Relaxed structures: Ni4SiGe3

Biaxial strain was applied to Ni4SiGe3 in the (100) plane. Positive strain is tensile. Indices refer to the conventional cell of the ordered crystal (Pm). The atoms and the rest of the lattice relaxed, so that the only stress is the imposed one.

Ni4SiGe3 (Pm), -0.8% biaxial strain in the (100) plane, relaxed in PBEsol (Quantum ESPRESSO):
{"group": "Pm", "cell": {"a": 5.301, "b": 3.405, "c": 5.629, "beta": 90.11}, "sites": [["Ge", "1a", 0.1852, 0, 0.4145], ["Ge", "1a", 0.6849, 0, 0.0904], ["Ge", "1b", 0.3111, 0.5, 0.9085], ["Ni", "1a", 0.5185, 0, 0.6835], ["Ni", "1a", 0.9996, 0, 0.8063], ["Ni", "1b", 0.4966, 0.5, 0.3194], ["Ni", "1b", 0.9896, 0.5, 0.1907], ["Si", "1b", 0.8145, 0.5, 0.5867]]}

Ni4SiGe3 (Pm), -1.6% biaxial strain in the (100) plane, relaxed in PBEsol (Quantum ESPRESSO):
{"group": "Pm", "cell": {"a": 5.356, "b": 3.378, "c": 5.584, "beta": 90.17}, "sites": [["Ge", "1a", 0.1853, 0, 0.4152], ["Ge", "1a", 0.6844, 0, 0.0901], ["Ge", "1b", 0.3112, 0.5, 0.909], ["Ni", "1a", 0.5195, 0, 0.6825], ["Ni", "1a", 0.999, 0, 0.8077], ["Ni", "1b", 0.4964, 0.5, 0.3204], ["Ni", "1b", 0.9892, 0.5, 0.1892], ["Si", "1b", 0.815, 0.5, 0.5858]]}

Ni4SiGe3 (Pm), -2.4% biaxial strain in the (100) plane, relaxed in PBEsol (Quantum ESPRESSO):
{"group": "Pm", "cell": {"a": 5.408, "b": 3.35, "c": 5.538, "beta": 90.2}, "sites": [["Ge", "1a", 0.1856, 0, 0.4158], ["Ge", "1a", 0.684, 0, 0.0898], ["Ge", "1b", 0.3112, 0.5, 0.9095], ["Ni", "1a", 0.5202, 0, 0.6817], ["Ni", "1a", 0.9986, 0, 0.8089], ["Ni", "1b", 0.4962, 0.5, 0.3213], ["Ni", "1b", 0.9887, 0.5, 0.1879], ["Si", "1b", 0.8155, 0.5, 0.5851]]}

Ni4SiGe3 (Pm), -2.4% biaxial strain in the (100) plane, other dimensions held, relaxed in PBEsol (Quantum ESPRESSO):
{"group": "Pm", "cell": {"a": 5.247, "b": 3.35, "c": 5.538, "beta": 90.04}, "sites": [["Ge", "1a", 0.1831, 0, 0.4144], ["Ge", "1a", 0.6825, 0, 0.0906], ["Ge", "1b", 0.3135, 0.5, 0.9084], ["Ni", "1a", 0.0014, 0, 0.8089], ["Ni", "1a", 0.5199, 0, 0.6817], ["Ni", "1b", 0.4947, 0.5, 0.3211], ["Ni", "1b", 0.9881, 0.5, 0.1881], ["Si", "1b", 0.8168, 0.5, 0.5867]]}
